Hf6CN5 (P2/m)

This crystal was built from Zr6CN5 (P2/m; itself made from ZrN by substitution) by replacing Zr by Hf.

How was it computed?
The geometry is from r2SCAN (VASP, 520 eV cutoff) under symmetry constraints. Values from the machine-learned potential PET-OMat-S follow a separate relaxation.

Computing times, on virtual CPUs of a shared server
Method | k-points | One run
r2SCAN (VASP) | 6×10×4 | not given
r2SCAN (GPAW) | 6×10×4 | 14 min on 8 CPUs
SCAN (VASP) | 6×10×4 | not given
PET-OMat-S | n/a | under 1 s on 1 CPU
One run is the wall time to compute the 12-atom cell from scratch, at fixed geometry with those k-points, plus any analysis of its bands, orbitals and charges, which differs between methods.

The formation energy's elemental references include diamond-cubic C. The density of states is a broadened average over interpolated bands, and can be 20% or more from the value at the Fermi level itself.

Where are the atoms?
The crystal is monoclinic (P2/m). Its primitive cell in POSCAR format:
Hf6CN5
1.0
5.5598 0 0.0016
0 -3.2053 0
-0.0022 0 -7.8401
C N Hf
1 5 6
Direct
0.5 0 0.5
0.8354 0 0.1632
0.1646 0 0.8368
0.3312 0.5 0.164
0.6688 0.5 0.836
0 0.5 0.5
0.5 0 0
0.8296 0 0.6653
0.1704 0 0.3347
0 0.5 0
0.3363 0.5 0.6652
0.6637 0.5 0.3348

What is known of its stability?
At 0 K, PET-OMat-S finds no imaginary vibration in a supercell of 24 atoms.

What does the calculation predict?
Property | r2SCAN | PET-OMat-S
Formation energy (eV/atom) | −1.889 | −1.701
Volume per atom (Å³) | 11.64 | 11.82
Bulk modulus (GPa) | n/a | 251
Density of states within 0.4 eV of E_F (states/eV per atom) | 0.26 | n/a

It has no band gap in r2SCAN, and the states at the Fermi level are mainly Hf d.